Relaxed structures: Co2Pt

In Co2Pt, the spins of the Co atoms were started parallel, alternating in sign from one plane of Co to the next, or absent. The atoms, the lattice and the sizes of the moments relaxed in each state.

Co2Pt (C2/m), spins ferromagnetic, relaxed in PBEsol (VASP):
{"group": "C2/m", "cell": {"a": 8.111, "b": 3.659, "c": 5.15, "beta": 108.15}, "sites": [["Co", "2a", 0, 0, 0], ["Co", "2c", 0, 0, 0.5], ["Co", "4i", 0.1697, 0.5, 0.8393], ["Pt", "4i", 0.1599, 0.5, 0.3219]]}

Co2Pt (C2/m), no spin, relaxed in PBEsol (VASP):
{"group": "C2/m", "cell": {"a": 8.002, "b": 3.613, "c": 5.088, "beta": 107.8}, "sites": [["Co", "2a", 0, 0, 0], ["Co", "2c", 0, 0, 0.5], ["Co", "4i", 0.1693, 0.5, 0.8377], ["Pt", "4i", 0.1595, 0.5, 0.321]]}
